Orthorhombic Pt3Ni5 from first principles

The starting structure is a calculated one from the Alexandria database (agm003264824).

Method
PBEsol: plane-wave DFT (VASP), gave the structure
MACE-MPA-0: machine-learned potential, relaxed for itself
r2SCAN: meta-GGA DFT (VASP), at the PBEsol geometry

Computing times, on virtual CPUs of a shared Intel Xeon server
Method | k-points | One run
PBEsol (VASP) | 7×7×10 | not given
r2SCAN (VASP) | 7×7×10 | not given
MACE-MPA-0 | n/a | under 1 s on 1 CPU
PBEsol+DMFT (w2dynamics) | 12×8×8 | 16 min on 16 CPUs
One run is the wall time to compute the 8-atom cell from scratch, at fixed geometry with those k-points, plus any analysis of its bands, orbitals and charges, which differs between methods. DMFT's k-points and times are for primitive cells, which can have fewer atoms, and one run covers its bands and all the iterations of its loop.

The density of states is a broadened average over interpolated bands, and can be 20% or more from the value at the Fermi level itself. Bulk Pt3Ni5 was computed with parallel spins. At its relaxed geometry under PBEsol, one antiparallel start ends about 25 meV per magnetic atom higher, and no other order was tried.

Structure
Orthorhombic, Cmmm (No. 65), with a = 7.191 Å, b = 7.385 Å, c = 3.696 Å
Ni 2a (0, 0, 0), 4e (1/4, 1/4, 0), 4h (0.250, 0, 1/2)
Pt 2b (0, 1/2, 0), 4j (0, 0.239, 1/2)

Properties
Property | Method and value
Formation energy (eV/atom) | PBEsol gives −0.069, MACE-MPA-0 gives −0.072
Spin moment per atom (μB) | PBEsol gives 0.52, r2SCAN gives 0.65
Volume per atom (Å³) | PBEsol gives 12.27, MACE-MPA-0 gives 12.86
Bulk modulus (GPa) | MACE-MPA-0 gives 217
Density of states within 0.4 eV of E_F (states/eV per atom) | PBEsol gives 1.54, r2SCAN gives 1.12

It has no band gap in PBEsol, and the states at the Fermi level are mainly Ni d and Pt d. Dynamical mean-field theory (PBEsol+DMFT in w2dynamics; U = 8.5 eV and J = 0.93 eV on Ni d) describes the paramagnet at 600 K. Such results depend on U and J. The paramagnet is a Fermi liquid. It has a mass enhancement of 1.8 and no large unscreened d moment.

Stability
At 0 K, MACE-MPA-0 finds no imaginary vibration in a supercell of 64 atoms.